Relaxed structures: HfMoCN

Biaxial strain was applied to HfMoCN in the (0001) plane. Positive strain is tensile. The atoms and the rest of the lattice relaxed, so that the only stress is the imposed one.

HfMoCN (P3m1), unstable to distortion according to a learned potential, relaxed in r2SCAN (VASP):
{"group": "P3m1", "cell": {"a": 3.116, "c": 5.512}, "sites": [["C", "1a", 0, 0, 0.7619], ["Hf", "1c", "2/3", "1/3", 0.4926], ["Mo", "1c", "2/3", "1/3", 0.9853], ["N", "1b", "1/3", "2/3", 0.2602]]}

HfMoCN (P3m1), -1.2% biaxial strain in the (0001) plane, relaxed in r2SCAN (VASP):
{"group": "P3m1", "cell": {"a": 3.079, "c": 5.56}, "sites": [["C", "1a", 0, 0, 0.7619], ["Hf", "1c", "2/3", "1/3", 0.4936], ["Mo", "1c", "2/3", "1/3", 0.9872], ["N", "1b", "1/3", "2/3", 0.2573]]}

HfMoCN (P3m1), -1.2% biaxial strain in the (0001) plane, relaxed in PBEsol (GPAW):
{"group": "P3m1", "cell": {"a": 2.985, "c": 5.725}, "sites": [["C", "1a", 0, 0, 0.7672], ["Hf", "1c", "2/3", "1/3", 0.4965], ["Mo", "1c", "2/3", "1/3", 0.9962], ["N", "1b", "1/3", "2/3", 0.2401]]}

HfMoCN (P3m1), -2.4% biaxial strain in the (0001) plane, relaxed in r2SCAN (VASP):
{"group": "P3m1", "cell": {"a": 3.041, "c": 5.632}, "sites": [["C", "1a", 0, 0, 0.7625], ["Hf", "1c", "2/3", "1/3", 0.4948], ["Mo", "1c", "2/3", "1/3", 0.9903], ["N", "1b", "1/3", "2/3", 0.2524]]}

HfMoCN (P3m1), -2.4% biaxial strain in the (0001) plane, relaxed in PBEsol (GPAW):
{"group": "P3m1", "cell": {"a": 2.949, "c": 5.779}, "sites": [["C", "1a", 0, 0, 0.7678], ["Hf", "1c", "2/3", "1/3", 0.4965], ["Mo", "1c", "2/3", "1/3", 0.9968], ["N", "1b", "1/3", "2/3", 0.239]]}

HfMoCN (P3m1), -3.6% biaxial strain in the (0001) plane, relaxed in r2SCAN (VASP):
{"group": "P3m1", "cell": {"a": 3.004, "c": 5.698}, "sites": [["C", "1a", 0, 0, 0.7635], ["Hf", "1c", "2/3", "1/3", 0.4955], ["Mo", "1c", "2/3", "1/3", 0.9924], ["N", "1b", "1/3", "2/3", 0.2486]]}

HfMoCN (P3m1), -3.6% biaxial strain in the (0001) plane, relaxed in PBEsol (GPAW):
{"group": "P3m1", "cell": {"a": 2.913, "c": 5.83}, "sites": [["C", "1a", 0, 0, 0.7683], ["Hf", "1c", "2/3", "1/3", 0.4964], ["Mo", "1c", "2/3", "1/3", 0.9973], ["N", "1b", "1/3", "2/3", 0.238]]}

HfMoCN (P3m1), -3.6% biaxial strain in the (0001) plane, other dimensions held, relaxed in r2SCAN (VASP):
{"group": "P3m1", "cell": {"a": 3.004, "c": 5.511}, "sites": [["C", "1a", 0, 0, 0.7623], ["Hf", "1c", "2/3", "1/3", 0.4959], ["Mo", "1c", "2/3", "1/3", 0.9926], ["N", "1b", "1/3", "2/3", 0.2492]]}

HfMoCN (P3m1), -3.6% biaxial strain in the (0001) plane, other dimensions held, relaxed in PBEsol (GPAW):
{"group": "P3m1", "cell": {"a": 2.913, "c": 5.666}, "sites": [["C", "1a", 0, 0, 0.7669], ["Hf", "1c", "2/3", "1/3", 0.4969], ["Mo", "1c", "2/3", "1/3", 0.9975], ["N", "1b", "1/3", "2/3", 0.2387]]}
